Computed properties of YScAgZn (F-43m)

The starting structure is a calculated one from the Alexandria database (agm001317114).

r2SCAN: meta-GGA DFT (VASP), gave the structure
PBEsol: plane-wave DFT (VASP), relaxed for itself
PET-OMAD-S: machine-learned potential, relaxed for itself
TASK: meta-GGA DFT (VASP), at the r2SCAN geometry

Computing times, on virtual CPUs of a shared Intel Xeon server
Method | k-points | One run
r2SCAN (VASP) | 9×9×9 | not given
r2SCAN (GPAW) | 9×9×9 | 2.8 min on 4 CPUs
PBEsol (VASP) | 9×9×9 | not given
TASK (VASP) | 9×9×9 | not given
PET-OMAD-S | n/a | under 1 s on 1 CPU
One run is the wall time to compute the 4-atom cell from scratch, at fixed geometry with those k-points, plus any analysis of its bands, orbitals and charges, which differs between methods.

The Fermi velocity is from interpolated bands, which at times puts it 10 to 20% too low. TASK is a meta-GGA for band gaps, whose exchange depends strongly on the kinetic energy density, with LDA correlation. The density of states is a broadened average over interpolated bands, and can be 20% or more from the value at the Fermi level itself.

Property | r2SCAN | PBEsol | PET-OMAD-S | TASK
Formation energy (eV/atom) | −0.339 | −0.316 | −0.330 | n/a
Volume per atom (Å³) | 21.38 | 20.69 | 20.62 | n/a
Bulk modulus (GPa) | n/a | 78 | 73 | n/a
Density of states at E_F (states/eV per atom) | 0.73 | 0.98 | n/a | 0.60
Shear modulus (GPa) | n/a | 31 | 27 | n/a
Debye temperature from elasticity (K) | n/a | 274 | 254 | n/a
Highest phonon at Γ (cm⁻¹) | n/a | 179 | 183 | n/a
Mean Fermi velocity (10⁵ m/s) | 4.3 | 3.1 | n/a | 5.1

It has no band gap in r2SCAN.

At 0 K, PBEsol finds no imaginary vibration at the zone centre.

{"space_group": "F-43m (No. 216)", "abc_angstrom": [6.994, 6.994, 6.994], "angles": [90, 90, 90], "sites": [["Sc", "4b", 0, 0, 0.5], ["Zn", "4d", 0.25, 0.25, 0.75], ["Y", "4a", 0, 0, 0], ["Ag", "4c", 0.25, 0.25, 0.25]]}